AuInGe2N4 (I-4)

The starting structure is that of CdGeN2 (I-42d), with Cd replaced by equal parts of Au and In in one ordered arrangement.

We optimised the atoms and lattice with plane-wave PBEsol in VASP, keeping the symmetry. For comparison we relaxed it with the machine-learned potential PET-OMat-S and LDA (our DFT code).

Computing times, on virtual CPUs of a shared Intel Xeon (Granite Rapids) server
Method | k-points | One run
PBEsol (VASP) | 11×11×11 | not given
LDA (our DFT code) | 11×11×11 | 2.6 min on 1 CPU
r2SCAN (our DFT code) | 11×11×11 | 6.5 min on 2 CPUs
PET-OMat-S | n/a | under 1 s on 1 CPU
One run is the wall time to compute the 8-atom cell from scratch, at fixed geometry with those k-points, plus any analysis of its bands, orbitals and charges, which differs between methods.

The density of states is a broadened average over interpolated bands, and can be 20% or more from the value at the Fermi level itself. The orbitals' densities at the program's own Fermi level add up to more than the PBEsol density of states. Two such values in three are over 10% too low, and some by half.

Tetragonal, I-4 (No. 82), with a = 4.816 Å, c = 8.866 Å
N 8g (0.186, 0.261, 0.120)
Ge 2c (0, 1/2, 1/4), 2a (0, 0, 0)
In 2b (0, 0, 1/2)
Au 2d (1/2, 0, 1/4)

Method | Formation energy (eV/atom) | Volume per atom (Å³) | Bulk modulus (GPa) | Density of states at E_F (states/eV per atom)
PBEsol | 0.081 | 12.85 | n/a | 0.06
PET-OMat-S | 0.165 | 13.37 | 147 | n/a
LDA | −0.035 | 12.52 | n/a | 0.05

It has no band gap in PBEsol, and the states at the Fermi level are mainly Au d and N p. In GPAW, PBEsol gives a formation energy of 0.124 eV/atom.

At 0 K, PET-OMat-S finds a vibration that is very soft or unstable. In PBEsol it is unstable against its elements.